Relaxed structures: La4Ni3PtO10

Biaxial strain was applied to La4Ni3PtO10 in the (001) plane. Positive strain is tensile. Indices refer to the conventional cell of the ordered crystal (P-1). The atoms and the rest of the lattice relaxed, so that the only stress is the imposed one.

La4Ni3PtO10 (P-1), -1% biaxial strain in the (001) plane, spin-polarized, relaxed in HSE06:
{"group": "P-1", "cell": {"a": 5.526, "b": 5.557, "c": 7.676, "alpha": 95.58, "beta": 94.51, "gamma": 90.89}, "sites": [["La", "2i", 0.0066, 0.4728, 0.7589], ["La", "2i", 0.4862, 0.027, 0.2433], ["Ni", "1a", 0, 0, 0], ["Ni", "1e", 0.5, 0.5, 0], ["Ni", "1h", 0.5, 0.5, 0.5], ["O", "2i", 0.1899, 0.2787, 0.429], ["O", "2i", 0.1994, 0.7385, 0.0403], ["O", "2i", 0.2713, 0.1918, 0.9773], ["O", "2i", 0.2925, 0.8031, 0.4491], ["O", "2i", 0.424, 0.5407, 0.7487], ["Pt", "1b", 0, 0, 0.5]]}

La4Ni3PtO10 (P-1), -1% biaxial strain in the (001) plane, spin-polarized, relaxed in PBEsol (doubtful):
{"group": "P-1", "cell": {"a": 5.45, "b": 5.503, "c": 7.471, "alpha": 84.97, "beta": 88.15, "gamma": 89.94}, "sites": [["La", "2i", 0.0095, 0.5204, 0.7637], ["La", "2i", 0.4999, 0.9727, 0.2395], ["Ni", "1a", 0, 0, 0], ["Ni", "1e", 0.5, 0.5, 0], ["Ni", "1h", 0.5, 0.5, 0.5], ["O", "2i", 0.1986, 0.2877, 0.5563], ["O", "2i", 0.228, 0.7548, 0.963], ["O", "2i", 0.2539, 0.2275, 0.9942], ["O", "2i", 0.3025, 0.8001, 0.5471], ["O", "2i", 0.422, 0.5267, 0.25], ["Pt", "1b", 0, 0, 0.5]]}

La4Ni3PtO10 (P-1), -1% biaxial strain in the (001) plane, spin-polarized, relaxed in r2SCAN:
{"group": "P-1", "cell": {"a": 5.505, "b": 5.541, "c": 7.654, "alpha": 95.46, "beta": 92.88, "gamma": 90.22}, "sites": [["La", "2i", 0.0038, 0.5201, 0.239], ["La", "2i", 0.4951, 0.0254, 0.2433], ["Ni", "1a", 0, 0, 0], ["Ni", "1e", 0.5, 0.5, 0], ["Ni", "1h", 0.5, 0.5, 0.5], ["O", "2i", 0.1968, 0.2814, 0.4351], ["O", "2i", 0.2132, 0.7486, 0.042], ["O", "2i", 0.262, 0.2107, 0.9985], ["O", "2i", 0.298, 0.8004, 0.4507], ["O", "2i", 0.4188, 0.5315, 0.7497], ["Pt", "1b", 0, 0, 0.5]]}

La4Ni3PtO10 (P-1), -2% biaxial strain in the (001) plane, spin-polarized, relaxed in HSE06:
{"group": "P-1", "cell": {"a": 5.47, "b": 5.501, "c": 7.766, "alpha": 95.8, "beta": 94.79, "gamma": 90.88}, "sites": [["La", "2i", 0.0001, 0.4754, 0.7625], ["La", "2i", 0.4906, 0.0251, 0.2432], ["Ni", "1a", 0, 0, 0], ["Ni", "1e", 0.5, 0.5, 0], ["Ni", "1h", 0.5, 0.5, 0.5], ["O", "2i", 0.1934, 0.2719, 0.4205], ["O", "2i", 0.2029, 0.7395, 0.0402], ["O", "2i", 0.2715, 0.1953, 0.9828], ["O", "2i", 0.2921, 0.8001, 0.446], ["O", "2i", 0.4204, 0.534, 0.7475], ["Pt", "1b", 0, 0, 0.5]]}

La4Ni3PtO10 (P-1), -2% biaxial strain in the (001) plane, spin-polarized, relaxed in PBEsol (doubtful):
{"group": "P-1", "cell": {"a": 5.395, "b": 5.448, "c": 7.561, "alpha": 84.75, "beta": 87.53, "gamma": 89.94}, "sites": [["La", "2i", 0.0134, 0.5207, 0.766], ["La", "2i", 0.497, 0.974, 0.2397], ["Ni", "1a", 0, 0, 0], ["Ni", "1e", 0.5, 0.5, 0], ["Ni", "1h", 0.5, 0.5, 0.5], ["O", "2i", 0.2016, 0.2827, 0.5645], ["O", "2i", 0.2291, 0.7535, 0.9643], ["O", "2i", 0.2559, 0.2275, 0.9928], ["O", "2i", 0.3026, 0.7987, 0.5504], ["O", "2i", 0.4209, 0.5202, 0.2512], ["Pt", "1b", 0, 0, 0.5]]}

La4Ni3PtO10 (P-1), -2% biaxial strain in the (001) plane, spin-polarized, relaxed in r2SCAN:
{"group": "P-1", "cell": {"a": 5.45, "b": 5.485, "c": 7.744, "alpha": 95.54, "beta": 93.28, "gamma": 90.22}, "sites": [["La", "2i", 0.0096, 0.5192, 0.236], ["La", "2i", 0.4992, 0.0239, 0.2432], ["Ni", "1a", 0, 0, 0], ["Ni", "1e", 0.5, 0.5, 0], ["Ni", "1h", 0.5, 0.5, 0.5], ["O", "2i", 0.2007, 0.2756, 0.4272], ["O", "2i", 0.2166, 0.7492, 0.0411], ["O", "2i", 0.2621, 0.2136, 0.0032], ["O", "2i", 0.2976, 0.798, 0.4473], ["O", "2i", 0.4161, 0.5243, 0.7487], ["Pt", "1b", 0, 0, 0.5]]}

La4Ni3PtO10 (P-1), -3% biaxial strain in the (001) plane, spin-polarized, relaxed in HSE06:
{"group": "P-1", "cell": {"a": 5.415, "b": 5.445, "c": 7.861, "alpha": 95.94, "beta": 95.08, "gamma": 90.88}, "sites": [["La", "2i", 0.0058, 0.5225, 0.2341], ["La", "2i", 0.4952, 0.0233, 0.243], ["Ni", "1a", 0, 0, 0], ["Ni", "1e", 0.5, 0.5, 0], ["Ni", "1h", 0.5, 0.5, 0.5], ["O", "2i", 0.1959, 0.2658, 0.4134], ["O", "2i", 0.2066, 0.7407, 0.04], ["O", "2i", 0.2715, 0.1987, 0.9874], ["O", "2i", 0.2919, 0.7977, 0.4433], ["O", "2i", 0.4177, 0.5278, 0.7464], ["Pt", "1b", 0, 0, 0.5]]}

La4Ni3PtO10 (P-1), -3% biaxial strain in the (001) plane, spin-polarized, relaxed in PBEsol:
{"group": "P-1", "cell": {"a": 5.341, "b": 5.392, "c": 7.67, "alpha": 84.65, "beta": 86.76, "gamma": 89.94}, "sites": [["La", "2i", 0.0176, 0.5211, 0.7688], ["La", "2i", 0.4935, 0.9754, 0.2401], ["Ni", "1a", 0, 0, 0], ["Ni", "1e", 0.5, 0.5, 0], ["Ni", "1h", 0.5, 0.5, 0.5], ["O", "2i", 0.2049, 0.2763, 0.5734], ["O", "2i", 0.2303, 0.7525, 0.9653], ["O", "2i", 0.2576, 0.2272, 0.9915], ["O", "2i", 0.3017, 0.7968, 0.5545], ["O", "2i", 0.4194, 0.5145, 0.2526], ["Pt", "1b", 0, 0, 0.5]]}

La4Ni3PtO10 (P-1), -3% biaxial strain in the (001) plane, spin-polarized, relaxed in r2SCAN:
{"group": "P-1", "cell": {"a": 5.395, "b": 5.429, "c": 7.847, "alpha": 95.62, "beta": 93.86, "gamma": 90.21}, "sites": [["La", "2i", 0.0138, 0.5185, 0.2332], ["La", "2i", 0.4971, 0.9784, 0.7568], ["Ni", "1a", 0, 0, 0], ["Ni", "1e", 0.5, 0.5, 0], ["Ni", "1h", 0.5, 0.5, 0.5], ["O", "2i", 0.2034, 0.27, 0.4202], ["O", "2i", 0.2181, 0.7481, 0.0402], ["O", "2i", 0.2641, 0.2138, 0.0051], ["O", "2i", 0.2969, 0.7959, 0.444], ["O", "2i", 0.4147, 0.5184, 0.7477], ["Pt", "1b", 0, 0, 0.5]]}

La4Ni3PtO10 (P-1), -3% biaxial strain in the (001) plane, other dimensions held, spin-polarized, relaxed in HSE06:
{"group": "P-1", "cell": {"a": 5.419, "b": 5.446, "c": 7.589, "alpha": 95.13, "beta": 94.18, "gamma": 90.84}, "sites": [["La", "2i", 0.0118, 0.5219, 0.2336], ["La", "2i", 0.4971, 0.9726, 0.7574], ["Ni", "1a", 0, 0, 0], ["Ni", "1e", 0.5, 0.5, 0], ["Ni", "1h", 0.5, 0.5, 0.5], ["O", "2i", 0.202, 0.269, 0.4203], ["O", "2i", 0.2215, 0.7545, 0.0365], ["O", "2i", 0.2565, 0.2186, 0.002], ["O", "2i", 0.293, 0.7994, 0.4455], ["O", "2i", 0.411, 0.5225, 0.7462], ["Pt", "1b", 0, 0, 0.5]]}

La4Ni3PtO10 (P-1), -3% biaxial strain in the (001) plane, other dimensions held, spin-polarized, relaxed in PBEsol (doubtful):
{"group": "P-1", "cell": {"a": 5.346, "b": 5.394, "c": 7.396, "alpha": 85.25, "beta": 88.51, "gamma": 89.88}, "sites": [["La", "2i", 0.0132, 0.5226, 0.7644], ["La", "2i", 0.4918, 0.9729, 0.2387], ["Ni", "1a", 0, 0, 0], ["Ni", "1e", 0.5, 0.5, 0], ["Ni", "1h", 0.5, 0.5, 0.5], ["O", "2i", 0.2018, 0.2893, 0.5563], ["O", "2i", 0.2365, 0.7588, 0.9671], ["O", "2i", 0.2502, 0.2343, 0.9896], ["O", "2i", 0.3056, 0.7994, 0.5467], ["O", "2i", 0.4234, 0.5155, 0.2499], ["Pt", "1b", 0, 0, 0.5]]}

La4Ni3PtO10 (P-1), -3% biaxial strain in the (001) plane, other dimensions held, spin-polarized, relaxed in r2SCAN:
{"group": "P-1", "cell": {"a": 5.4, "b": 5.43, "c": 7.576, "alpha": 95.1, "beta": 92.83, "gamma": 90.16}, "sites": [["La", "2i", 0.0124, 0.5215, 0.236], ["La", "2i", 0.4936, 0.9738, 0.7576], ["Ni", "1a", 0, 0, 0], ["Ni", "1e", 0.5, 0.5, 0], ["Ni", "1h", 0.5, 0.5, 0.5], ["O", "2i", 0.2028, 0.2789, 0.4315], ["O", "2i", 0.2274, 0.7572, 0.0376], ["O", "2i", 0.2528, 0.2253, 0.0091], ["O", "2i", 0.3001, 0.7993, 0.4487], ["O", "2i", 0.4153, 0.5186, 0.7487], ["Pt", "1b", 0, 0, 0.5]]}
